Relaxed structures: Cd4SSe3

In Cd4SSe3, every Cd atom was replaced by Zn, Hg or Pb. Each began in the structure of Cd4SSe3, and the atoms and the lattice relaxed within its symmetry.

Zn4SSe3 (Cm), relaxed in LDA (GPAW):
{"group": "Cm", "cell": {"a": 14.4, "b": 3.876, "c": 6.708, "beta": 117.76}, "sites": [["S", "2a", 0.3121, 0, 0.9783], ["Se", "2a", 0.0609, 0, 0.3929], ["Se", "2a", 0.0653, 0.5, 0.8994], ["Se", "2a", 0.3121, 0.5, 0.4796], ["Zn", "2a", 0.2501, 0, 0.5928], ["Zn", "2a", 0.2546, 0.5, 0.079], ["Zn", "2a", 0.4934, 0, 0.1585], ["Zn", "2a", 0.4997, 0.5, 0.6676]]}

Hg4SSe3 (Cm), held on the lattice of Cd4SSe3, relaxed in LDA (GPAW):
{"group": "Cm", "cell": {"a": 15.519, "b": 4.198, "c": 7.266, "beta": 117.91}, "sites": [["Hg", "2a", 0.2458, 0, 0.5859], ["Hg", "2a", 0.26, 0.5, 0.0818], ["Hg", "2a", 0.4961, 0, 0.1582], ["Hg", "2a", 0.4979, 0.5, 0.6747], ["S", "2a", 0.3127, 0, 0.9744], ["Se", "2a", 0.0571, 0, 0.3935], ["Se", "2a", 0.0688, 0.5, 0.9028], ["Se", "2a", 0.3098, 0.5, 0.477]]}
